Relaxed structures: BP

Biaxial strain was applied to BP in the (110) plane. Positive strain is tensile. The atoms and the rest of the lattice relaxed, so that the only stress is the imposed one.

BP (F-43m), -0.75% biaxial strain in the (110) plane, relaxed in PBEsol (Quantum ESPRESSO):
{"group": "Imm2", "cell": {"a": 3.173, "b": 3.203, "c": 4.487}, "sites": [["B", "2a", 0, 0, 0.9995], ["P", "2b", 0, 0.5, 0.7505]]}

BP (F-43m), -0.75% biaxial strain in the (110) plane, relaxed in PBE (GPAW):
{"group": "Imm2", "cell": {"a": 3.193, "b": 3.223, "c": 4.515}, "sites": [["B", "2a", 0, 0, 0.9996], ["P", "2b", 0, 0.5, 0.7504]]}

BP (F-43m), -0.75% biaxial strain in the (110) plane, relaxed in r2SCAN (VASP):
{"group": "Imm2", "cell": {"a": 3.181, "b": 3.211, "c": 4.498}, "sites": [["B", "2a", 0, 0, 0.0004], ["P", "2b", 0, 0.5, 0.2496]]}

BP (F-43m), +0.75% biaxial strain in the (110) plane, relaxed in PBEsol (Quantum ESPRESSO):
{"group": "Imm2", "cell": {"a": 3.19, "b": 3.22, "c": 4.554}, "sites": [["B", "2a", 0, 0, 0.9996], ["P", "2b", 0, 0.5, 0.7504]]}

BP (F-43m), +0.75% biaxial strain in the (110) plane, relaxed in PBE (GPAW):
{"group": "Imm2", "cell": {"a": 3.211, "b": 3.241, "c": 4.583}, "sites": [["B", "2a", 0, 0, 0.9996], ["P", "2b", 0, 0.5, 0.7504]]}

BP (F-43m), +0.75% biaxial strain in the (110) plane, relaxed in r2SCAN (VASP):
{"group": "Imm2", "cell": {"a": 3.2, "b": 3.229, "c": 4.566}, "sites": [["B", "2a", 0, 0, 0.9997], ["P", "2b", 0, 0.5, 0.7503]]}

BP (F-43m), +1.5% biaxial strain in the (110) plane, relaxed in PBEsol (Quantum ESPRESSO):
{"group": "Imm2", "cell": {"a": 3.185, "b": 3.244, "c": 4.588}, "sites": [["B", "2a", 0, 0, 0.9993], ["P", "2b", 0, 0.5, 0.7507]]}

BP (F-43m), +1.5% biaxial strain in the (110) plane, relaxed in PBE (GPAW):
{"group": "Imm2", "cell": {"a": 3.206, "b": 3.265, "c": 4.618}, "sites": [["B", "2a", 0, 0, 0.0007], ["P", "2b", 0, 0.5, 0.2493]]}

BP (F-43m), +1.5% biaxial strain in the (110) plane, relaxed in r2SCAN (VASP):
{"group": "Imm2", "cell": {"a": 3.195, "b": 3.253, "c": 4.6}, "sites": [["B", "2a", 0, 0, 0.0006], ["P", "2b", 0, 0.5, 0.2494]]}

BP (F-43m), +1.5% biaxial strain in the (110) plane, other dimensions held, relaxed in PBEsol (Quantum ESPRESSO):
{"group": "Imm2", "cell": {"a": 3.196, "b": 3.244, "c": 4.588}, "sites": [["B", "2a", 0, 0, 0.9994], ["P", "2b", 0, 0.5, 0.7506]]}

BP (F-43m), +1.5% biaxial strain in the (110) plane, other dimensions held, relaxed in PBE (GPAW):
{"group": "Imm2", "cell": {"a": 3.217, "b": 3.265, "c": 4.618}, "sites": [["B", "2a", 0, 0, 0.0005], ["P", "2b", 0, 0.5, 0.2495]]}

BP (F-43m), +1.5% biaxial strain in the (110) plane, other dimensions held, relaxed in r2SCAN (VASP):
{"group": "Imm2", "cell": {"a": 3.205, "b": 3.253, "c": 4.6}, "sites": [["B", "2a", 0, 0, 0.0005], ["P", "2b", 0, 0.5, 0.2495]]}
